Relaxed structures: InTaS2Se2

Films of InTaS2Se2 with (001) faces were cut to different thicknesses. Each has the bulk's composition, and bare surfaces. Indices refer to the conventional cell of the ordered crystal (P21/c). The in-plane lattice was held at the bulk's, and all atoms relaxed.

The (001) surface of InTaS2Se2 (P21/c), 6.3 Å film, relaxed in PBEsol:
12
Lattice="6.3056 0 0 0 6.3439 0 0 0 18.1093" pbc="T T F"
Se 4.658 5.242 6.093
S 5.841 2.097 6.875
Ta 4.22 3.51 7.683
S 1.852 4.067 7.886
In 0.173 6.157 7.934
Se 2.914 1.13 8.257
Se 5.016 4.302 9.852
S 6.078 0.895 10.224
In 1.452 2.985 10.175
Ta 3.71 0.338 10.427
S 2.09 5.269 11.235
Se 3.272 2.07 12.016

The (001) surface of InTaS2Se2 (P21/c), 9.5 Å film, relaxed in PBEsol:
18
Lattice="6.3056 0 0 0 6.3439 0 0 0 21.2807" pbc="T T F"
Se 3.877 2.981 5.788
S 5.77 2.043 6.502
In 0.109 4.876 6.782
Ta 4.074 2.301 8.197
S 2.099 3.546 8.384
Se 2.685 0.265 8.603
Se 5.169 4.303 9.382
S 5.865 1.211 9.568
Ta 4.128 0 10.64
In 0.975 3.172 10.64
S 2.39 5.132 11.713
Se 3.086 2.041 11.899
Se 5.57 6.079 12.677
S 6.156 2.798 12.896
Ta 4.182 4.043 13.084
In 1.84 1.468 14.499
S 2.485 4.301 14.778
Se 4.378 3.363 15.492

The (001) surface of InTaS2Se2 (P21/c), 12.7 Å film, relaxed in PBEsol:
24
Lattice="6.3056 0 0 0 6.3439 0 0 0 24.4521" pbc="T T F"
Se 4.694 4.135 5.993
S 5.827 1.408 6.543
In 0.154 5.509 7.428
Ta 4.435 2.707 7.987
S 2.122 3.888 8.224
Se 2.791 0.87 8.45
Se 5.114 4.717 9.621
S 5.901 1.647 9.674
Ta 3.944 0.638 10.625
In 1.116 3.708 10.595
S 1.946 6.02 11.455
Se 3.439 2.816 11.75
Se 5.141 5.988 12.702
S 0.328 2.848 12.997
Ta 4.636 3.81 13.827
In 1.158 0.536 13.857
Se 3.466 1.545 14.831
S 2.679 4.819 14.778
Se 5.789 4.042 16.002
S 0.152 0.716 16.228
Ta 4.145 5.879 16.465
In 2.121 2.337 17.024
S 2.753 4.58 17.91
Se 3.886 0.963 18.459
